Crystal record: MnRhPd6 (Fmmm)

MnRhPd6 was built from CrRhNi6 (Fmmm) by replacing Cr by Mn, then replacing Ni by Pd.

VASP relaxed the cell in PBEsol, with PBE PAW potentials (Mn_pv, Rh_pv, Pd), a 500 eV cutoff, Gaussian smearing of 0.1 eV. A copy was also relaxed with the machine-learned potential MACE-MPA-0.

Computing times, on virtual CPUs of a shared Intel Xeon server
Method | k-points | One run
PBEsol (VASP) | 10×10×10 | not given
MACE-MPA-0 | n/a | under 1 s on 1 CPU
PBEsol+DMFT (w2dynamics) | 8×8×8 | 17 min on 16 CPUs
One run is the wall time to compute the 8-atom cell from scratch, at fixed geometry with those k-points, plus any analysis of its bands, orbitals and charges, which differs between methods. DMFT's k-points and times are for primitive cells, which can have fewer atoms, and one run covers its bands and all the iterations of its loop.

The formation energy's elemental references include antiferromagnetic fcc Mn. The density of states is a broadened average over interpolated bands, and can be 20% or more from the value at the Fermi level itself. The spins were started parallel, and another order may lie lower.

The crystal is orthorhombic (Fmmm). Its primitive cell in JSON:
{"lattice_angstrom": [[0.0, 3.838, 5.4778], [2.718, 0.0, 5.4778], [2.718, 3.838, 0.0]], "species": ["Mn", "Pd", "Pd", "Pd", "Pd", "Pd", "Pd", "Rh"], "fractional": [[0.0, 0.0, 0.0], [0.2524, 0.2524, 0.7476], [0.7476, 0.7476, 0.2524], [0.1225, 0.1225, 0.3775], [0.8775, 0.8775, 0.6225], [0.3775, 0.3775, 0.1225], [0.6225, 0.6225, 0.8775], [0.5, 0.5, 0.5]]}

At 0 K, MACE-MPA-0 finds no imaginary vibration in a supercell of 64 atoms.

Property | PBEsol | MACE-MPA-0
Formation energy (eV/atom) | −0.051 | −0.090
Spin moment per atom (μB) | 0.54 | n/a
Volume per atom (Å³) | 14.29 | 15.23
Bulk modulus (GPa) | n/a | 150
Density of states at E_F (states/eV per atom) | 1.49 | n/a

It has no band gap in PBEsol, and the states at the Fermi level are mainly Pd d and Rh d. Dynamical mean-field theory (PBEsol+DMFT in w2dynamics; U = 6 eV and J = 0.76 eV on Mn d; U = 5.1 eV and J = 0.7 eV on Pd d; U = 4.5 eV and J = 0.67 eV on Rh d) describes the paramagnet at 600 K. Such results depend on U and J. The paramagnet is a metal whose carriers scatter off the localised d electrons of Mn, so no mass enhancement is given. It has unscreened d moments of up to 4.1 μB.